Crystal record: Mo3IrPt2Si3 (P3m1)

Mo3IrPt2Si3 was modelled from Mo3RuNi2Si3 (P3m1; itself made from NiSi2 by substitution) by replacing Ni by Pt, then replacing Ru by Ir.

The geometry is from PBE (VASP, 450 eV cutoff) under symmetry constraints. Values from the machine-learned potential PET-OMat-S follow a separate relaxation.

Computing times, on virtual CPUs of a shared server
Method | k-points | One run
PBE (VASP) | 8×8×3 | 2.1 min on 1 CPU
rSCAN (VASP) | 8×8×3 | 2.8 min on 2 CPUs
PET-OMat-S | n/a | under 1 s on 1 CPU
One run is the wall time to compute the 9-atom cell from scratch, at fixed geometry with those k-points, plus any analysis of its bands, orbitals and charges, which differs between methods.

The density of states is a broadened average over interpolated bands, and can be 20% or more from the value at the Fermi level itself.

Formation energy (eV/atom): PBE gives −0.175, PET-OMat-S gives −0.154
Volume per atom (Å³): PBE gives 17.01, PET-OMat-S gives 17.08
Density of states at E_F (states/eV per atom): PBE gives 0.43

It has no band gap in PBE, and the states at the Fermi level are mainly Mo d.

At 0 K, PET-OMat-S finds almost no stiffness against one strain.

The crystal is trigonal (P3m1). Its primitive cell in fractional coordinates:
a, b, c = 4.063, 4.063, 10.709 Å; α, β, γ = 90°, 90°, 120°
Si 0.3333 0.6667 0.5734
Si 0 0 0.2521
Si 0.3333 0.6667 0.0916
Pt 0 0 0.027
Pt 0.6667 0.3333 0.6446
Mo 0.6667 0.3333 0.9053
Mo 0 0 0.7675
Mo 0.6667 0.3333 0.4075
Ir 0.3333 0.6667 0.3308